Tetragonal Al4SbAsBi2 from first principles

This crystal was derived from Al2SbBi (Pm; itself made from AlSb by substitution) by rearranging the Sb and Bi atoms into a pattern of space group P-4m2, then making a 1 + 1 superlattice of Sb and As (001) planes.

VASP relaxed the cell in PBEsol, with PBE PAW potentials (Al, As, Sb, Bi_d), a 450 eV cutoff, Gaussian smearing of 0.02 eV. That geometry also served for G0W0@PBEsol (VASP). A copy was also relaxed with the machine-learned potential MACE-MPA-0.

Computing times, on virtual CPUs of a shared server
Method | k-points | One run
PBEsol (VASP) | 6×6×2 | not given
r2SCAN+D3(BJ) (GPAW) | 6×6×2 | 7.3 min on 2 CPUs
PBE0 (PySCF) | 3×3×1 | not given
G0W0@PBEsol (VASP) | 3×3×1 | not given
MACE-MPA-0 | n/a | under 1 s on 1 CPU
One run is the wall time to compute the 8-atom cell from scratch, at fixed geometry with those k-points, plus any analysis of its bands, orbitals and charges, which differs between methods.

The G0W0@PBEsol gap is rough, as its k-mesh is coarse. Spin-orbit coupling is left out of the properties listed below, though the crystal holds Bi. A review of the runs doubts the band gap from PBE0 (PySCF) and G0W0@PBEsol (VASP), as the k-mesh, or the interpolation on it, may be too coarse.

data_Al4SbAsBi2
_symmetry_space_group_name_H-M 'P-4m2'
_symmetry_Int_Tables_number 115
_cell_length_a 4.339
_cell_length_b 4.339
_cell_length_c 12.24
_cell_angle_alpha 90
_cell_angle_beta 90
_cell_angle_gamma 90
loop_
_atom_site_label
_atom_site_fract_x
_atom_site_fract_y
_atom_site_fract_z
Al1 0.5 0 0.3924
Al2 0 0.5 0.1268
As1 0.5 0.5 0.5
Sb1 0.5 0.5 0
Bi1 0 0 0.2597

Property | PBEsol | G0W0@PBEsol | MACE-MPA-0
Band gap (eV) | 0.33 | 0.90 | n/a
Formation energy (eV/atom) | −0.045 | n/a | −0.079
Volume per atom (Å³) | 28.81 | n/a | 29.71
Bulk modulus (GPa) | 52 | n/a | 51

In PBEsol the gap is direct in this ordered cell; the valence edge is mainly Bi p; the conduction edge is mainly Al s and As s. The hybrid PBE0 in the program PySCF disagrees on the band gap, giving 1.75 eV.

At 0 K, PBEsol finds no imaginary vibration at the zone centre.